Relaxed structures: Rb4PbBr6

One point defect at a time was put into Rb4PbBr6: Br vacancy; Rb vacancy (6-fold site). The perfect cell has 44 atoms. Its lattice was held, and the atoms relaxed.

Rb4PbBr6 (R-3c), relaxed in r2SCAN:
{"group": "R-3c", "cell": {"a": 13.389, "c": 16.56}, "sites": [["Br", "36f", 0.0327, 0.1981, 0.3938], ["Pb", "6b", 0, 0, 0], ["Rb", "6a", 0, 0, 0.25], ["Rb", "18e", 0, 0.3802, 0.25]]}

A neutral Br vacancy in Rb4PbBr6 (R-3c), 44-atom cell, spin-polarized, relaxed in r2SCAN:
43
Lattice="6.6945 11.5952 0 6.6945 -11.5952 0 0 -7.7301 -11.0401" pbc="T T T"
Br 5.161 -13.505 -10.13
Br 5.804 -9.424 -9.962
Br 9.149 -12.002 -9.933
Rb 6.655 -3.935 -9.784
Rb 8.283 -15.461 -9.666
Rb 2.561 -11.031 -9.69
Rb 9.25 -8.315 -9.613
Br 2.478 -7.301 -9.31
Br 11.845 -5.807 -9.255
Br 5.851 1.579 -9.236
Pb 6.659 -11.674 -8.244
Br 8.211 -5.819 -7.293
Br 7.582 -1.599 -7.334
Br 4.305 -4.194 -7.236
Rb 10.704 -3.242 -7.09
Rb 5.08 -7.727 -6.896
Rb 4.197 -0.527 -6.86
Rb 6.744 3.903 -6.926
Br 4.214 -11.216 -6.52
Br 8.191 -9.754 -6.494
Br 7.404 -14.125 -6.424
Pb 6.761 -3.87 -5.537
Br 5.114 2.038 -4.605
Br 9.115 3.621 -4.558
Rb 6.644 -11.662 -4.139
Rb 9.104 -7.303 -4.128
Rb 8.273 0.127 -4.069
Rb 2.71 -4.359 -4.045
Br 9.343 -3.665 -3.855
Br 5.812 -6.124 -3.741
Br 5.287 -1.903 -3.732
Pb 6.568 4.154 -2.937
Br 7.482 -9.297 -1.768
Br 1.608 -1.853 -1.761
Br 10.982 -0.471 -1.733
Rb 6.864 -3.85 -1.394
Rb 4.275 0.625 -1.395
Rb 10.674 3.281 -1.371
Rb 5.105 7.73 -1.245
Br 4.163 4.323 -1.062
Br 8.182 5.876 -1.004
Br 7.645 1.372 -0.859
Pb 0.015 0.013 -0.006

A neutral Br vacancy in Rb4PbBr6 (R-3c), 44-atom cell, spin-polarized, relaxed in PBEsol:
43
Lattice="6.6019 11.4348 0 6.6019 -11.4348 0 0 -7.6232 -10.9212" pbc="T T T"
Br 5.077 -13.324 -10.012
Br 5.724 -9.27 -9.865
Br 9.031 -11.841 -9.841
Rb 6.569 -3.871 -9.663
Rb 8.157 -15.249 -9.563
Rb 2.534 -10.868 -9.587
Rb 9.115 -8.196 -9.528
Br 2.444 -7.202 -9.204
Br 11.675 -5.723 -9.15
Br 5.765 1.547 -9.14
Pb 6.574 -11.51 -8.154
Br 8.114 -5.739 -7.214
Br 4.232 -4.145 -7.163
Br 7.477 -1.558 -7.249
Rb 10.557 -3.186 -6.997
Rb 5.024 -7.621 -6.823
Rb 4.131 -0.531 -6.793
Rb 6.643 3.842 -6.846
Br 7.31 -13.916 -6.365
Br 4.153 -11.053 -6.449
Br 8.098 -9.607 -6.427
Pb 6.664 -3.815 -5.472
Br 5.04 1.996 -4.545
Br 8.998 3.553 -4.505
Rb 6.558 -11.488 -4.093
Rb 8.997 -7.183 -4.081
Rb 2.661 -4.316 -4.012
Rb 8.146 0.119 -4.03
Br 9.204 -3.604 -3.805
Br 5.728 -6.052 -3.703
Br 5.191 -1.877 -3.693
Pb 6.496 4.058 -2.88
Br 7.386 -9.153 -1.749
Br 1.585 -1.84 -1.745
Br 10.818 -0.464 -1.722
Rb 6.749 -3.801 -1.376
Rb 4.2 0.625 -1.378
Rb 10.532 3.226 -1.356
Rb 5.051 7.619 -1.247
Br 4.113 4.257 -1.041
Br 8.086 5.788 -0.993
Br 7.533 1.377 -0.871
Pb 0.01 0.011 -0.003

A neutral Rb vacancy (6-fold site) in Rb4PbBr6 (R-3c), 44-atom cell, spin-polarized, relaxed in r2SCAN:
{"group": "R32", "cell": {"a": 13.389, "c": 33.12}, "sites": [["Br", "18f", 0.0313, 0.1949, 0.6758], ["Br", "18f", 0.0325, 0.1965, 0.1789], ["Br", "18f", 0.0335, 0.8353, 0.4256], ["Br", "18f", 0.0362, 0.8365, 0.9275], ["Pb", "6c", 0, 0, 0.1255], ["Pb", "6c", 0, 0, 0.3789], ["Rb", "3a", 0, 0, 0], ["Rb", "6c", 0, 0, 0.2515], ["Rb", "9d", 0, 0.6208, 0], ["Rb", "9e", 0, 0.6258, 0.5], ["Rb", "18f", 0.0036, 0.3838, 0.2479]]}

A neutral Rb vacancy (6-fold site) in Rb4PbBr6 (R-3c), 44-atom cell, spin-polarized, relaxed in PBEsol:
{"group": "R32", "cell": {"a": 13.204, "c": 32.764}, "sites": [["Br", "18f", 0.0326, 0.1961, 0.6759], ["Br", "18f", 0.034, 0.1977, 0.1789], ["Br", "18f", 0.0347, 0.8336, 0.4254], ["Br", "18f", 0.0385, 0.8374, 0.9274], ["Pb", "6c", 0, 0, 0.1254], ["Pb", "6c", 0, 0, 0.3787], ["Rb", "3a", 0, 0, 0], ["Rb", "6c", 0, 0, 0.2515], ["Rb", "9d", 0, 0.6196, 0], ["Rb", "9e", 0, 0.6245, 0.5], ["Rb", "18f", 0.0045, 0.386, 0.2477]]}
